Relaxed structures: SrRuO3

In SrRuO3, every Ru atom was replaced by Ti, Nb or Ta. Each began in the structure of SrRuO3, and the atoms and the lattice relaxed within its symmetry.

SrTaO3 (Pm-3m), held on the lattice of SrRuO3, relaxed in PBEsol (VASP):
{"group": "Pm-3m", "cell": {"a": 3.912}, "sites": [["O", "3d", 0, 0, 0.5], ["Sr", "1b", 0.5, 0.5, 0.5], ["Ta", "1a", 0, 0, 0]]}
